Orthorhombic MnFe2PtNi2 from first principles

The starting structure is that of NiFe (P4/mmm), with 1/3 of the Fe replaced by Mn and 1/3 of the Ni replaced by Pt in one ordered arrangement.

How was it computed?
VASP relaxed the cell in PBEsol, with PBE PAW potentials (Mn_pv, Fe, Ni, Pt), a 500 eV cutoff, Gaussian smearing of 0.1 eV. That geometry also served for r2SCAN (VASP). A copy was also relaxed with the machine-learned potential SevenNet-l3i5.

Computing times, on virtual CPUs of a shared AMD EPYC server
Method | k-points | One run
PBEsol (VASP) | 14×10×5 | not given
r2SCAN (VASP) | 14×10×5 | not given
TASK (VASP) | 14×10×5 | not given
SevenNet-l3i5 | n/a | under 1 s on 1 CPU
PBEsol+DMFT (w2dynamics) | 16×12×6 | 12 min on 16 CPUs
One run is the wall time to compute the 6-atom cell from scratch, at fixed geometry with those k-points, plus any analysis of its bands, orbitals and charges, which differs between methods. DMFT's k-points and times are for primitive cells, which can have fewer atoms, and one run covers its bands and all the iterations of its loop.

The formation energy's elemental references include antiferromagnetic fcc Mn. The density of states is a broadened average over interpolated bands, and can be 20% or more from the value at the Fermi level itself. Bulk MnFe2PtNi2 was computed with parallel spins. At its relaxed geometry under PBEsol, one antiparallel start ends within 15 meV per magnetic atom, so the true order is left open.

What does the calculation predict?
Property | PBEsol | SevenNet-l3i5 | r2SCAN
Formation energy (eV/atom) | −0.034 | −0.162 | n/a
Spin moment per atom (μB) | 1.68 | n/a | 1.87
Volume per atom (Å³) | 11.97 | 12.43 | n/a
Bulk modulus (GPa) | n/a | 220 | n/a
Density of states at E_F (states/eV per atom) | 1.00 | n/a | 0.64

It has no band gap in PBEsol, and the states at the Fermi level are mainly Fe d, Mn d and Ni d. In GPAW, PBEsol gives a density of states at E_F of 1.10 states/eV per atom. Dynamical mean-field theory (PBEsol+DMFT in w2dynamics; U = 6.6 eV and J = 0.82 eV on Fe d; U = 6 eV and J = 0.76 eV on Mn d; U = 8.5 eV and J = 0.93 eV on Ni d) describes the paramagnet at 600 K. Such results depend on U and J. The paramagnet is a bad metal, in which d electrons of Mn and Fe scatter too strongly to form quasiparticles, so it has no mass enhancement. It has unscreened d moments of up to 3.3 μB.

What is known of its stability?
At 0 K, SevenNet-l3i5 finds it unstable, with imaginary vibration in a supercell of 48 atoms (down to 66i cm⁻¹).

Where are the atoms?
The crystal is orthorhombic (Pmmm). Its primitive cell in fractional coordinates:
a, b, c = 2.61, 3.566, 7.714 Å; α, β, γ = 90°, 90°, 90°
Mn 0 0 0.5
Fe 0 0 0.8235
Fe 0 0 0.1765
Ni 0.5 0.5 0.6621
Ni 0.5 0.5 0.3379
Pt 0.5 0.5 0